Relaxed structures: HfV2

In HfV2, every Hf atom was replaced by Ti or Zr. Each began in the structure of HfV2, and the atoms and the lattice relaxed within its symmetry.

HfV2 (Fd-3m), relaxed in TPSS (VASP):
{"group": "Fd-3m", "origin": 2, "cell": {"a": 7.246}, "sites": [["Hf", "8b", 0.125, 0.125, 0.625], ["V", "16c", 0, 0, 0]]}

TiV2 (Fd-3m), relaxed in LDA (VASP):
{"group": "Fd-3m", "origin": 2, "cell": {"a": 6.946}, "sites": [["Ti", "8b", 0.125, 0.125, 0.625], ["V", "16c", 0, 0, 0]]}

TiV2 (Fd-3m), relaxed in TPSS (VASP):
{"group": "Fd-3m", "origin": 2, "cell": {"a": 7.05}, "sites": [["Ti", "8b", 0.125, 0.125, 0.625], ["V", "16c", 0, 0, 0]]}

ZrV2 (Fd-3m), relaxed in TPSS (VASP):
{"group": "Fd-3m", "origin": 2, "cell": {"a": 7.29}, "sites": [["V", "16c", 0, 0, 0], ["Zr", "8b", 0.125, 0.125, 0.625]]}

TiV2 (Fd-3m), held on the lattice of HfV2, spin-polarized, relaxed in r2SCAN (VASP):
{"group": "Fd-3m", "origin": 2, "cell": {"a": 7.291}, "sites": [["Ti", "8b", 0.125, 0.125, 0.625], ["V", "16c", 0, 0, 0]]}

TiV2 (Fd-3m), held on the lattice of HfV2, spin-polarized, relaxed in PBEsol (GPAW):
{"group": "Fd-3m", "origin": 2, "cell": {"a": 7.236}, "sites": [["Ti", "8b", 0.125, 0.125, 0.625], ["V", "16c", 0, 0, 0]]}

TiV2 (Fd-3m), held on the lattice of HfV2, spin-polarized, relaxed in LDA (VASP) (doubtful):
{"group": "Fd-3m", "origin": 2, "cell": {"a": 7.14}, "sites": [["Ti", "8b", 0.125, 0.125, 0.625], ["V", "16c", 0, 0, 0]]}

TiV2 (Fd-3m), held on the lattice of HfV2, spin-polarized, relaxed in TPSS (VASP):
{"group": "Fd-3m", "origin": 2, "cell": {"a": 7.246}, "sites": [["Ti", "8b", 0.125, 0.125, 0.625], ["V", "16c", 0, 0, 0]]}
